Relaxed structures: CoAg

In CoAg, every Ag atom was replaced by Al, Mn or Pd. Each began in the structure of CoAg, and the atoms and the lattice relaxed within its symmetry.

CoMn (P-6m2), relaxed in PBE (ABINIT) (doubtful):
{"group": "P-6m2", "cell": {"a": 2.47, "c": 3.948}, "sites": [["Co", "1b", 0, 0, 0.5], ["Mn", "1e", "2/3", "1/3", 0]]}

CoPd (P-6m2), held on the lattice of CoAg, spin-polarized, relaxed in PBE (ABINIT):
{"group": "P-6m2", "cell": {"a": 2.719, "c": 4.581}, "sites": [["Co", "1b", 0, 0, 0.5], ["Pd", "1e", "2/3", "1/3", 0]]}
